Orthorhombic Mn2Co3Tl from first principles

Mn2Co3Tl was built from Mn2Co3Al (Cmmm) by replacing Al by Tl.

Structure relaxed by r2SCAN in a DFT program. Relaxed separately: the hybrid HSE06 and PBEsol.

Computing times, on virtual CPUs of a shared AMD EPYC server
Method | k-points | One run
r2SCAN | 10×10×13 | 2 min on 2 CPUs
PBEsol | 10×10×13 | 2 min on 1 CPU
r2SCAN (second run) | 10×10×13 | 70 s on 2 CPUs
HSE06 | 8×8×11 | 60 s on 16 CPUs
HISS | 8×8×11 | 64 s on 16 CPUs
PBEsol+DMFT (w2dynamics) | 12×8×8 | not given
One run is the wall time to compute the 6-atom cell from scratch, at fixed geometry with those k-points, plus any analysis of its bands, orbitals and charges, which differs between methods. DMFT's k-points and times are for primitive cells, which can have fewer atoms, and one run covers its bands and all the iterations of its loop.

r2SCAN tends to overstate a metal's moments. The formation energy's elemental references include antiferromagnetic fcc Mn. HSE06 tends to make a metal's bands too wide and its moments too large, so a GGA is often nearer to measurement. Bulk Mn2Co3Tl was computed with parallel spins. At its relaxed geometry under PBEsol, one antiparallel start ends about 50 meV per magnetic atom higher, and no other order was tried. That test may not hold for r2SCAN, which finds much larger moments.

The crystal is orthorhombic (Cmmm). Its primitive cell in extended XYZ format, in Å:
6
Lattice="0 -6.2163 2.0884 0 6.2163 2.0884 -3.126 0 0" pbc="T T T"
Tl 0 0 0
Mn 0 -2.141 2.088
Mn 0 2.141 2.088
Co -1.563 0 2.088
Co -1.563 -4.084 2.088
Co -1.563 4.084 2.088

At 0 K, r2SCAN finds no imaginary vibration at the zone centre, though HSE06 finds it unstable, with imaginary vibration at the zone centre (down to 140i cm⁻¹). In r2SCAN it is unstable against its elements.

Formation energy (eV/atom): r2SCAN gives 0.154, HSE06 gives 0.005, PBEsol gives 0.274
Spin moment per atom (μB): r2SCAN gives 1.88, HSE06 gives 2.29, PBEsol gives 1.42
Volume per atom (Å³): r2SCAN gives 13.53, HSE06 gives 15.28, PBEsol gives 12.56
Bulk modulus (GPa): PBEsol gives 183

It has no band gap in r2SCAN, and the states at the Fermi level are mainly Co d and Mn d. It has none in HSE06 or HISS either. Dynamical mean-field theory (PBEsol+DMFT in w2dynamics; U = 7.3 eV and J = 0.88 eV on Co d; U = 6 eV and J = 0.76 eV on Mn d) describes the paramagnet at 600 K. Such results depend on U and J. The paramagnet is a bad metal, in which d electrons of Mn scatter too strongly to form quasiparticles, so it has no mass enhancement. It has unscreened d moments of up to 3.6 μB.